Relaxed structures: Ni2Fe

Shear strain was applied to Ni2Fe between [010] and [001]. The strain is the decrease of the right angle between them, in hundredths of a radian. Indices refer to the conventional cell of the ordered crystal (P2/m). On the cubic axes of the simpler crystal in which Ni and Fe aren't told apart, [001] is of the type <111> and [010] is of the type <110>. Only the atoms relaxed in the strained cells.

Ni2Fe (P2/m), +1.8% shear strain between [010] and [001], spin-polarized, relaxed in PBEsol (VASP):
{"group": "P-1", "cell": {"a": 2.466, "b": 4.29, "c": 6.043, "alpha": 89.38, "beta": 88.97, "gamma": 89.99}, "sites": [["Fe", "2i", 0.4997, 0.6743, 0.8344], ["Ni", "1f", 0.5, 0, 0.5], ["Ni", "1g", 0, 0.5, 0.5], ["Ni", "2i", 0.0004, 0.1724, 0.8325]]}

Ni2Fe (P2/m), +3.6% shear strain between [010] and [001], spin-polarized, relaxed in PBEsol (VASP):
{"group": "P-1", "cell": {"a": 2.466, "b": 4.29, "c": 6.044, "alpha": 89.38, "beta": 87.94, "gamma": 89.98}, "sites": [["Fe", "2i", 0.4995, 0.6743, 0.8344], ["Ni", "1f", 0.5, 0, 0.5], ["Ni", "1g", 0, 0.5, 0.5], ["Ni", "2i", 0.0008, 0.1725, 0.8325]]}

Ni2Fe (P2/m), +5.4% shear strain between [010] and [001], spin-polarized, relaxed in PBEsol (VASP):
{"group": "P-1", "cell": {"a": 2.467, "b": 4.29, "c": 6.045, "alpha": 89.38, "beta": 86.91, "gamma": 89.97}, "sites": [["Fe", "2i", 0.4993, 0.6744, 0.8343], ["Ni", "1f", 0.5, 0, 0.5], ["Ni", "1g", 0, 0.5, 0.5], ["Ni", "2i", 0.0013, 0.1726, 0.8326]]}
